Relaxed structures: TiNb2TaO8

Biaxial strain was applied to TiNb2TaO8 in the (010) plane. Positive strain is tensile. Indices refer to the conventional cell of the ordered crystal (Pm). The atoms and the rest of the lattice relaxed, so that the only stress is the imposed one.

TiNb2TaO8 (Pm), +1.2% biaxial strain in the (010) plane, spin-polarized, relaxed in PBE (VASP):
{"group": "Pm", "cell": {"a": 4.92, "b": 2.946, "c": 9.862, "beta": 90.86}, "sites": [["Nb", "1a", 0.9934, 0, 0.5044], ["Nb", "1b", 0.5051, 0.5, 0.7566], ["O", "1a", 0.29, 0, 0.8588], ["O", "1a", 0.2957, 0, 0.3459], ["O", "1a", 0.6857, 0, 0.1484], ["O", "1a", 0.7232, 0, 0.6479], ["O", "1b", 0.1891, 0.5, 0.1009], ["O", "1b", 0.2265, 0.5, 0.6025], ["O", "1b", 0.7856, 0.5, 0.3915], ["O", "1b", 0.8045, 0.5, 0.9055], ["Ta", "1b", 0.4917, 0.5, 0.244], ["Ti", "1a", 0.0094, 0, 0.9937]]}

TiNb2TaO8 (Pm), +2.4% biaxial strain in the (010) plane, spin-polarized, relaxed in PBE (VASP):
{"group": "Pm", "cell": {"a": 4.978, "b": 2.925, "c": 9.979, "beta": 90.86}, "sites": [["Nb", "1a", 0.9917, 0, 0.5051], ["Nb", "1b", 0.5058, 0.5, 0.7553], ["O", "1a", 0.2926, 0, 0.8592], ["O", "1a", 0.2934, 0, 0.3455], ["O", "1a", 0.6801, 0, 0.1502], ["O", "1a", 0.7251, 0, 0.6473], ["O", "1b", 0.1886, 0.5, 0.1003], ["O", "1b", 0.2273, 0.5, 0.6037], ["O", "1b", 0.782, 0.5, 0.3915], ["O", "1b", 0.8077, 0.5, 0.9052], ["Ta", "1b", 0.4905, 0.5, 0.2453], ["Ti", "1a", 0.0152, 0, 0.9915]]}

TiNb2TaO8 (Pm), +3.6% biaxial strain in the (010) plane, spin-polarized, relaxed in PBE (VASP):
{"group": "Pm", "cell": {"a": 5.036, "b": 2.914, "c": 10.096, "beta": 90.86}, "sites": [["Nb", "1a", 0.9902, 0, 0.5055], ["Nb", "1b", 0.5075, 0.5, 0.7525], ["O", "1a", 0.288, 0, 0.3449], ["O", "1a", 0.2989, 0, 0.8586], ["O", "1a", 0.6683, 0, 0.1548], ["O", "1a", 0.7268, 0, 0.647], ["O", "1b", 0.1873, 0.5, 0.0987], ["O", "1b", 0.2274, 0.5, 0.605], ["O", "1b", 0.7754, 0.5, 0.3922], ["O", "1b", 0.8161, 0.5, 0.9052], ["Ta", "1b", 0.4882, 0.5, 0.2484], ["Ti", "1a", 0.026, 0, 0.9873]]}

TiNb2TaO8 (Pm), +3.6% biaxial strain in the (010) plane, other dimensions held, spin-polarized, relaxed in PBE (VASP):
{"group": "Pm", "cell": {"a": 5.036, "b": 2.974, "c": 10.096, "beta": 90.86}, "sites": [["Nb", "1a", 0.9889, 0, 0.5054], ["Nb", "1b", 0.5078, 0.5, 0.7508], ["O", "1a", 0.2872, 0, 0.3448], ["O", "1a", 0.3034, 0, 0.8569], ["O", "1a", 0.6608, 0, 0.1596], ["O", "1a", 0.7251, 0, 0.6471], ["O", "1b", 0.1892, 0.5, 0.0978], ["O", "1b", 0.2252, 0.5, 0.6047], ["O", "1b", 0.7743, 0.5, 0.3936], ["O", "1b", 0.822, 0.5, 0.9052], ["Ta", "1b", 0.4853, 0.5, 0.2492], ["Ti", "1a", 0.0309, 0, 0.9848]]}
